Relaxed structures: WMo2ReSe8

The amount of P in WMo2ReSe8 was varied, by putting it in place of one Se atom (site 3 of 4) in cells of 24 and 12 atoms. In each cell the atoms and the lattice relaxed.

WMo2ReSe8 (Imm2), relaxed in PBE+D3(BJ) (our DFT code):
{"group": "Imm2", "cell": {"a": 3.253, "b": 25.535, "c": 5.677}, "sites": [["Mo", "4d", 0, 0.2498, 0.333], ["Re", "2a", 0, 0, 0.6413], ["Se", "4d", 0, 0.0695, 0.3327], ["Se", "4d", 0, 0.1842, 0.6666], ["Se", "4d", 0, 0.3158, 0.6649], ["Se", "4d", 0, 0.4373, 0.336], ["W", "2b", 0, 0.5, 0.6922]]}

WMo2ReSe8 (Imm2), relaxed in optB88-vdW (CP2K):
{"group": "Imm2", "cell": {"a": 3.327, "b": 26.64, "c": 5.805}, "sites": [["Mo", "4d", 0, 0.2499, 0.3335], ["Re", "2a", 0, 0, 0.6397], ["Se", "4d", 0, 0.0666, 0.332], ["Se", "4d", 0, 0.1866, 0.6669], ["Se", "4d", 0, 0.3133, 0.6658], ["Se", "4d", 0, 0.4402, 0.3355], ["W", "2b", 0, 0.5, 0.693]]}

P substituting for Se (site 3 of 4) in WMo2ReSe8 (Imm2), 6.25% P, relaxed in r2SCAN+D3(BJ) (our DFT code):
24
Lattice="-6.6094 -0.0135 -0.0019 -3.303 -0.0108 5.6723 1.6793 12.7708 2.8279" pbc="T T T"
Se -1.682 1.817 0.942
Se -4.966 1.601 1.027
Re -6.799 0.015 1.831
Re -3.142 0.019 1.845
Se 0.028 4.692 1.869
P -3.272 4.809 1.873
Se -3.282 8.017 1.878
Se 0.022 7.989 1.883
Mo -3.276 6.332 3.745
Se -6.609 1.645 3.773
Se -3.328 1.664 3.774
Mo -6.586 6.321 3.768
Se 0.017 11.01 3.76
Se -3.286 11.213 3.852
W -8.274 0.009 4.722
Se -4.925 4.681 4.707
Se -1.627 4.679 4.714
Se -4.943 7.977 4.706
Se -1.622 7.984 4.71
W -4.962 0.017 4.835
Mo -8.21 6.318 6.618
Mo -4.953 6.327 6.617
Se -4.923 11.152 6.598
Se -1.643 11.151 6.606

P substituting for Se (site 3 of 4) in WMo2ReSe8 (Imm2), 6.25% P, relaxed in PBE+D3(BJ) (our DFT code):
24
Lattice="-6.5418 -0.0118 -0.0019 -3.2692 -0.0102 5.6292 1.6594 12.5294 2.8059" pbc="T T T"
Se -1.666 1.846 0.938
Se -4.912 1.638 1.012
Re -6.716 0.014 1.821
Re -3.118 0.018 1.837
Se 0.026 4.557 1.859
P -3.241 4.65 1.859
Se -3.25 7.916 1.866
Se 0.02 7.891 1.866
Se -6.541 1.673 3.742
Se -3.293 1.698 3.741
Mo -6.523 6.209 3.741
Mo -3.244 6.213 3.717
Se 0.015 10.741 3.731
Se -3.253 10.938 3.814
W -8.191 0.01 4.686
Se -4.879 4.547 4.672
Se -1.612 4.542 4.681
Se -4.89 7.88 4.673
Se -1.612 7.887 4.678
W -4.909 0.016 4.791
Se -4.876 10.881 6.546
Mo -8.129 6.201 6.568
Mo -4.904 6.208 6.568
Se -1.628 10.877 6.552

P substituting for Se (site 3 of 4) in WMo2ReSe8 (Imm2), 6.25% P, relaxed in optB88-vdW (CP2K):
24
Lattice="-6.6924 -0.0177 -0.0019 -3.3445 -0.0159 5.7529 1.7079 13.1035 2.8617" pbc="T T T"
Se -5.035 1.622 1.042
Se -1.71 1.877 0.969
Re -6.906 0.009 1.836
Re -3.169 0.014 1.852
Se 0.04 4.828 1.889
P -3.305 4.969 1.892
Se -3.315 8.216 1.898
Se 0.03 8.185 1.904
Se -6.694 1.65 3.828
Se -3.381 1.67 3.83
Mo -6.66 6.481 3.815
Mo -3.308 6.493 3.789
Se 0.02 11.275 3.818
Se -3.324 11.513 3.898
W -8.383 0 4.798
Se -4.977 4.811 4.767
Se -1.637 4.81 4.773
Se -4.995 8.167 4.767
Se -1.636 8.177 4.77
W -5.03 0.01 4.955
Mo -8.304 6.476 6.704
Mo -5.007 6.484 6.705
Se -4.977 11.464 6.686
Se -1.665 11.465 6.694

P substituting for Se (site 3 of 4) in WMo2ReSe8 (Imm2), 12.5% P, relaxed in r2SCAN+D3(BJ) (our DFT code):
12
Lattice="-3.3098 0 0 0 -0.0022 -5.6862 1.6549 -12.4865 -2.8471" pbc="T T T"
Se 0 -10.785 -7.562
Re -1.655 -12.442 -6.624
P -1.655 -7.832 -6.644
Se -1.655 -4.657 -6.624
Se -1.655 -10.761 -4.769
Mo -1.655 -6.34 -4.76
Se -1.655 -1.579 -4.725
W 0 -12.43 -3.817
Se 0 -7.967 -3.786
Se 0 -4.687 -3.805
Mo 0 -6.331 -1.873
Se 0 -1.612 -1.902

P substituting for Se (site 3 of 4) in WMo2ReSe8 (Imm2), 12.5% P, relaxed in PBE+D3(BJ) (our DFT code):
12
Lattice="-3.2546 0 0 0 0.0068 -5.6297 1.6273 -12.2637 -2.7991" pbc="T T T"
Se 0 -10.471 -7.452
Re -1.627 -12.213 -6.562
P -1.627 -7.758 -6.579
Se -1.627 -4.518 -6.558
Se -1.627 -10.513 -4.696
Mo -1.627 -6.223 -4.713
Se -1.627 -1.638 -4.673
Se 0 -4.548 -3.76
W 0 -12.203 -3.713
Se 0 -7.871 -3.747
Mo 0 -6.221 -1.855
Se 0 -1.625 -1.879

P substituting for Se (site 3 of 4) in WMo2ReSe8 (Imm2), 12.5% P, relaxed in optB88-vdW (CP2K):
12
Lattice="-3.3598 0 0 0 -0.0053 -5.7688 1.6799 -12.7673 -2.8951" pbc="T T T"
Se 0 -11.053 -7.685
Re -1.68 -12.727 -6.722
P -1.68 -7.986 -6.741
Se -1.68 -4.769 -6.722
Se -1.68 -11.019 -4.844
Mo -1.68 -6.482 -4.831
Se -1.68 -1.602 -4.798
W 0 -12.713 -3.889
Se 0 -4.802 -3.861
Se 0 -8.139 -3.843
Mo 0 -6.473 -1.899
Se 0 -1.641 -1.927
